Relaxed structures: Al5As4Sb

In Al5As4Sb, one Al atom in 20 (site 1 of 5) was replaced by Si, Ge or Hg. All runs used one cell of 40 atoms, in which the atoms and the lattice relaxed.

Si substituting for Al (site 1 of 5) in Al5As4Sb (R3m), 1 in 20, spin-polarized, relaxed in PBEsol (VASP):
{"group": "R3m", "cell": {"a": 8.175, "c": 49.896}, "sites": [["Al", "3a", 0, 0, 0.2005], ["Al", "3a", 0, 0, 0.4042], ["Al", "3a", 0, 0, 0.598], ["Al", "3a", 0, 0, 0.8013], ["Al", "9b", 0.0005, 0.5002, 0.8019], ["Al", "9b", 0.0007, 0.5003, 0.4034], ["Al", "9b", 0.0018, 0.5009, 0.5982], ["Al", "9b", 0.167, 0.3339, 0.5332], ["Al", "9b", 0.1679, 0.3357, 0.3299], ["As", "3a", 0, 0, 0.2501], ["As", "3a", 0, 0, 0.4533], ["As", "3a", 0, 0, 0.6473], ["As", "3a", 0, 0, 0.8506], ["As", "9b", 0.0007, 0.5003, 0.8512], ["As", "9b", 0.003, 0.5015, 0.6479], ["As", "9b", 0.1667, 0.3334, 0.5825], ["As", "9b", 0.1674, 0.3349, 0.7859], ["Sb", "3a", 0, 0, 0.0483], ["Sb", "9b", 0.0015, 0.5008, 0.0494], ["Si", "3a", 0, 0, 0.9961]]}

Ge substituting for Al (site 1 of 5) in Al5As4Sb (R3m), 1 in 20, spin-polarized, relaxed in PBEsol (VASP):
{"group": "R3m", "cell": {"a": 8.19, "c": 50.103}, "sites": [["Al", "3a", 0, 0, 0.1996], ["Al", "3a", 0, 0, 0.4037], ["Al", "3a", 0, 0, 0.5983], ["Al", "3a", 0, 0, 0.8021], ["Al", "9b", 0.0003, 0.5001, 0.2], ["Al", "9b", 0.0021, 0.5011, 0.4039], ["Al", "9b", 0.1668, 0.3337, 0.135], ["Al", "9b", 0.1671, 0.3343, 0.9313], ["Al", "9b", 0.1672, 0.3343, 0.3299], ["As", "3a", 0, 0, 0.2487], ["As", "3a", 0, 0, 0.4527], ["As", "3a", 0, 0, 0.6475], ["As", "3a", 0, 0, 0.8512], ["As", "9b", 0.0001, 0.5001, 0.2493], ["As", "9b", 0.0004, 0.5002, 0.453], ["As", "9b", 0.167, 0.3339, 0.1842], ["As", "9b", 0.1707, 0.3414, 0.9805], ["Ge", "3a", 0, 0, 0.9963], ["Sb", "3a", 0, 0, 0.0503], ["Sb", "9b", 0.0004, 0.5002, 0.0494]]}

Hg substituting for Al (site 1 of 5) in Al5As4Sb (R3m), 1 in 20, spin-polarized, relaxed in PBEsol (VASP):
{"group": "R3m", "cell": {"a": 8.163, "c": 50.529}, "sites": [["Al", "3a", 0, 0, 0.1966], ["Al", "3a", 0, 0, 0.4016], ["Al", "3a", 0, 0, 0.596], ["Al", "3a", 0, 0, 0.8008], ["Al", "9b", 0.0013, 0.5007, 0.1977], ["Al", "9b", 0.004, 0.502, 0.4022], ["Al", "9b", 0.1671, 0.3342, 0.1327], ["Al", "9b", 0.1674, 0.3347, 0.928], ["Al", "9b", 0.1681, 0.3362, 0.3382], ["As", "3a", 0, 0, 0.148], ["As", "3a", 0, 0, 0.3527], ["As", "3a", 0, 0, 0.5475], ["As", "3a", 0, 0, 0.7525], ["As", "9b", 0.0017, 0.5009, 0.1491], ["As", "9b", 0.0121, 0.5061, 0.3539], ["As", "9b", 0.1667, 0.3335, 0.084], ["As", "9b", 0.1678, 0.3356, 0.8796], ["Hg", "3a", 0, 0, 0.004], ["Sb", "3a", 0, 0, 0.9497], ["Sb", "9b", 0.0015, 0.5007, 0.9514]]}
